Relaxed structures: Sn4GeTe5

Films of Sn4GeTe5 with (100) faces were cut to different thicknesses. Each has the bulk's composition, and bare surfaces. Indices refer to the conventional cell of the ordered crystal (I4). On the cubic axes of the simpler crystal in which Ge and Sn aren't told apart, (100) is of the type {310}. The in-plane lattice was held at the bulk's, and all atoms relaxed.

The (100) surface of Sn4GeTe5 (I4), 4.9 Å film, relaxed in HSE06:
10
Lattice="6.3561 0 0 0 9.9392 0 0 0 17.1422" pbc="T T F"
Te 3.362 1.021 6.63
Sn 6.276 0.84 6.783
Te 0.132 7.921 7.676
Sn 3.237 8.077 7.754
Te 3.557 4.97 8.571
Ge 6.019 4.97 8.571
Sn 3.237 1.862 9.388
Te 0.132 2.018 9.466
Sn 6.276 9.099 10.36
Te 3.362 8.919 10.512

The (100) surface of Sn4GeTe5 (I4), 4.9 Å film, relaxed in PBEsol:
10
Lattice="6.2478 0 0 0 9.8258 0 0 0 17.1422" pbc="T T F"
Te 3.282 1.002 6.585
Sn 6.214 0.804 6.831
Te 0.113 7.754 7.681
Sn 3.199 7.962 7.813
Te 3.429 4.913 8.571
Ge 5.934 4.913 8.571
Sn 3.199 1.864 9.329
Te 0.113 2.072 9.461
Sn 6.214 9.021 10.311
Te 3.282 8.824 10.558

The (100) surface of Sn4GeTe5 (I4), 4.9 Å film, relaxed in r2SCAN:
10
Lattice="6.3792 0 0 0 9.9629 0 0 0 17.1422" pbc="T T F"
Te 3.379 1.033 6.642
Sn 6.294 0.855 6.784
Te 0.135 7.943 7.665
Sn 3.238 8.087 7.738
Te 3.581 4.981 8.571
Ge 6.047 4.981 8.571
Sn 3.238 1.876 9.404
Te 0.135 2.02 9.477
Sn 6.294 9.107 10.358
Te 3.379 8.93 10.5

The (100) surface of Sn4GeTe5 (I4), 9.8 Å film, relaxed in HSE06:
20
Lattice="6.3561 0 0 0 9.9392 0 0 0 22.055" pbc="T T F"
Te 3.322 1.091 6.544
Sn 6.302 0.92 6.717
Te 0.156 8.08 7.553
Sn 3.09 8.308 7.589
Te 3.499 5.019 8.534
Ge 6.172 4.925 8.808
Sn 3.21 2.171 9.287
Te 0.152 2.137 9.428
Sn 0.029 8.946 10.589
Te 3.3 8.952 10.614
Te 0.122 5.957 11.441
Sn 3.207 5.962 11.466
Te 3.33 2.833 12.627
Sn 0.032 2.799 12.768
Ge 2.994 0.044 13.247
Te 0.321 9.89 13.521
Sn 6.268 6.601 14.466
Te 3.334 6.829 14.502
Sn 3.124 4.05 15.339
Te 0.144 3.879 15.511

The (100) surface of Sn4GeTe5 (I4), 9.8 Å film, relaxed in PBEsol:
20
Lattice="6.2478 0 0 0 9.8258 0 0 0 22.055" pbc="T T F"
Te 3.245 1.027 6.572
Sn 6.228 0.816 6.838
Te 0.118 7.83 7.642
Sn 3.1 8.121 7.668
Te 3.377 4.974 8.539
Ge 6.079 4.941 8.792
Sn 3.18 2.091 9.32
Te 0.116 2.085 9.506
Sn 0.052 8.893 10.603
Te 3.238 8.871 10.621
Te 0.114 5.868 11.434
Sn 3.176 5.845 11.452
Te 3.24 2.828 12.549
Sn 0.056 2.822 12.735
Ge 2.955 9.798 13.263
Te 0.253 9.765 13.516
Sn 6.224 6.617 14.387
Te 3.242 6.909 14.413
Sn 3.104 4.097 15.217
Te 0.121 3.886 15.483

The (100) surface of Sn4GeTe5 (I4), 9.8 Å film, relaxed in r2SCAN:
20
Lattice="6.3792 0 0 0 9.9629 0 0 0 22.055" pbc="T T F"
Te 3.34 1.104 6.542
Sn 6.323 0.945 6.703
Te 0.164 8.126 7.547
Sn 3.1 8.337 7.578
Te 3.524 5.029 8.529
Ge 6.193 4.919 8.805
Sn 3.215 2.184 9.287
Te 0.153 2.141 9.429
Sn 0.018 8.959 10.589
Te 3.308 8.973 10.61
Te 0.118 5.972 11.445
Sn 3.208 5.986 11.466
Te 3.343 2.84 12.626
Sn 0.025 2.798 12.768
Ge 3.004 0.062 13.25
Te 0.335 9.916 13.527
Sn 6.289 6.608 14.477
Te 3.353 6.819 14.508
Sn 3.134 4.036 15.352
Te 0.15 3.877 15.513

The (100) surface of Sn4GeTe5 (I4), 19.7 Å film, relaxed in HSE06:
40
Lattice="6.3561 0 0 0 9.9392 0 0 0 31.8808" pbc="T T F"
Te 3.326 1.215 6.434
Sn 6.297 1.066 6.637
Te 0.144 8.187 7.36
Sn 3.163 8.414 7.482
Te 3.469 5.092 8.36
Ge 6.214 5.009 8.638
Sn 3.215 2.226 9.216
Te 0.138 2.222 9.382
Sn 0.013 8.931 10.296
Te 3.325 9.04 10.422
Sn 3.178 6.079 11.131
Te 0.142 5.994 11.193
Te 3.304 2.941 12.52
Sn 6.288 2.925 12.629
Te 0.262 0.062 13.393
Ge 3.022 0.293 13.405
Te 3.322 7.019 14.445
Sn 6.335 6.925 14.621
Sn 3.187 4.141 15.396
Te 0.122 4.021 15.559
Te 3.3 0.948 16.322
Sn 0.009 0.828 16.485
Sn 3.157 7.983 17.26
Te 0.143 7.89 17.436
Ge 6.2 4.677 18.476
Te 3.44 4.908 18.488
Sn 3.11 2.045 19.252
Te 0.126 2.028 19.361
Sn 0 8.83 20.75
Te 3.32 8.915 20.688
Te 0.147 5.868 21.459
Sn 3.191 5.978 21.584
Te 3.316 2.748 22.499
Sn 0.037 2.744 22.665
Ge 3.036 9.899 23.242
Te 0.291 9.817 23.521
Sn 6.341 6.494 24.399
Te 3.322 6.722 24.52
Sn 3.119 3.904 25.244
Te 0.148 3.755 25.446

The (100) surface of Sn4GeTe5 (I4), 19.7 Å film, relaxed in PBEsol:
40
Lattice="6.2478 0 0 0 9.8258 0 0 0 31.8808" pbc="T T F"
Te 3.261 1.01 6.563
Sn 6.225 0.834 6.818
Te 0.12 7.821 7.585
Sn 3.166 8.113 7.724
Te 3.376 4.95 8.492
Ge 6.106 5.01 8.797
Sn 3.206 2.041 9.346
Te 0.125 2.072 9.503
Sn 0.055 8.867 10.479
Te 3.257 8.885 10.617
Sn 3.147 5.854 11.328
Te 0.1 5.872 11.415
Te 3.214 2.849 12.512
Sn 6.226 2.907 12.621
Ge 2.993 0.105 13.485
Te 0.188 9.815 13.483
Te 3.222 6.971 14.401
Sn 6.24 6.878 14.581
Sn 3.145 4.018 15.369
Te 0.097 3.934 15.554
Te 3.221 0.979 16.327
Sn 0.021 0.894 16.512
Sn 3.116 7.861 17.3
Te 0.098 7.768 17.479
Ge 6.116 4.808 18.396
Te 3.312 4.924 18.398
Sn 3.102 2.006 19.26
Te 0.09 2.064 19.368
Te 3.224 8.867 20.466
Sn 0.023 8.884 20.553
Te 0.133 5.854 21.263
Sn 3.179 5.872 21.401
Te 3.249 2.841 22.378
Sn 0.082 2.872 22.534
Ge 2.982 9.729 23.084
Te 0.252 9.789 23.389
Sn 0.042 6.626 24.157
Te 3.243 6.918 24.296
Sn 3.101 4.079 25.063
Te 0.137 3.903 25.318

The (100) surface of Sn4GeTe5 (I4), 19.7 Å film, relaxed in r2SCAN:
40
Lattice="6.3792 0 0 0 9.9629 0 0 0 31.8808" pbc="T T F"
Te 3.345 1.226 6.419
Sn 6.32 1.097 6.611
Te 0.152 8.239 7.334
Sn 3.168 8.441 7.452
Te 3.495 5.097 8.345
Ge 6.233 4.993 8.627
Sn 3.22 2.235 9.208
Te 0.14 2.221 9.377
Sn 0.006 8.95 10.287
Te 3.339 9.059 10.403
Sn 3.183 6.094 11.123
Te 0.145 6.009 11.181
Te 3.318 2.955 12.514
Sn 6.307 2.94 12.626
Te 0.269 0.067 13.382
Ge 3.023 0.296 13.389
Te 3.34 7.026 14.443
Sn 6.353 6.94 14.613
Sn 3.193 4.148 15.398
Te 0.125 4.035 15.554
Te 3.315 0.946 16.327
Sn 0.004 0.833 16.483
Sn 3.164 8.004 17.268
Te 0.15 7.918 17.438
Ge 6.213 4.685 18.492
Te 3.459 4.915 18.499
Sn 3.117 2.041 19.255
Te 0.129 2.027 19.367
Te 3.335 8.935 20.7
Sn 6.373 8.85 20.757
Te 0.15 5.885 21.477
Sn 3.196 5.994 21.594
Te 3.33 2.76 22.503
Sn 0.031 2.747 22.673
Ge 3.043 9.951 23.253
Te 0.305 9.847 23.536
Sn 6.357 6.503 24.428
Te 3.342 6.706 24.547
Sn 3.131 3.885 25.27
Te 0.156 3.756 25.461
